Relaxed structures: CrTi2HfN4

Biaxial strain was applied to CrTi2HfN4 in the (001) plane. Positive strain is tensile. Indices refer to the conventional cell of the ordered crystal (Pmmm). On the tetragonal axes of the simpler crystal in which Cr and Hf aren't told apart, (001) is of the type {100}. The atoms and the rest of the lattice relaxed, so that the only stress is the imposed one.

CrTi2HfN4 (Pmmm), -2% biaxial strain in the (001) plane, spin-polarized, relaxed in PBEsol (Quantum ESPRESSO):
{"group": "Pmmm", "cell": {"a": 2.965, "b": 4.209, "c": 6.034}, "sites": [["Cr", "1f", 0.5, 0.5, 0], ["Hf", "1h", 0.5, 0.5, 0.5], ["N", "1b", 0.5, 0, 0], ["N", "1d", 0.5, 0, 0.5], ["N", "2r", 0, 0.5, 0.2353], ["Ti", "2q", 0, 0, 0.2344]]}

CrTi2HfN4 (Pmmm), -1% biaxial strain in the (001) plane, spin-polarized, relaxed in PBEsol (Quantum ESPRESSO):
{"group": "Pmmm", "cell": {"a": 2.995, "b": 4.252, "c": 5.993}, "sites": [["Cr", "1f", 0.5, 0.5, 0], ["Hf", "1h", 0.5, 0.5, 0.5], ["N", "1b", 0.5, 0, 0], ["N", "1d", 0.5, 0, 0.5], ["N", "2r", 0, 0.5, 0.2357], ["Ti", "2q", 0, 0, 0.2348]]}

CrTi2HfN4 (Pmmm), +1% biaxial strain in the (001) plane, spin-polarized, relaxed in PBEsol (Quantum ESPRESSO):
{"group": "Pmmm", "cell": {"a": 3.056, "b": 4.338, "c": 5.919}, "sites": [["Cr", "1f", 0.5, 0.5, 0], ["Hf", "1h", 0.5, 0.5, 0.5], ["N", "1b", 0.5, 0, 0], ["N", "1d", 0.5, 0, 0.5], ["N", "2r", 0, 0.5, 0.2365], ["Ti", "2q", 0, 0, 0.2356]]}

CrTi2HfN4 (Pmmm), +2% biaxial strain in the (001) plane, spin-polarized, relaxed in PBEsol (Quantum ESPRESSO):
{"group": "Pmmm", "cell": {"a": 3.086, "b": 4.381, "c": 5.884}, "sites": [["Cr", "1f", 0.5, 0.5, 0], ["Hf", "1h", 0.5, 0.5, 0.5], ["N", "1b", 0.5, 0, 0], ["N", "1d", 0.5, 0, 0.5], ["N", "2r", 0, 0.5, 0.2368], ["Ti", "2q", 0, 0, 0.2361]]}

CrTi2HfN4 (Pmmm), +2% biaxial strain in the (001) plane, other dimensions held, spin-polarized, relaxed in PBEsol (Quantum ESPRESSO):
{"group": "Pmmm", "cell": {"a": 3.086, "b": 4.381, "c": 5.955}, "sites": [["Cr", "1f", 0.5, 0.5, 0], ["Hf", "1h", 0.5, 0.5, 0.5], ["N", "1b", 0.5, 0, 0], ["N", "1d", 0.5, 0, 0.5], ["N", "2r", 0, 0.5, 0.2373], ["Ti", "2q", 0, 0, 0.235]]}
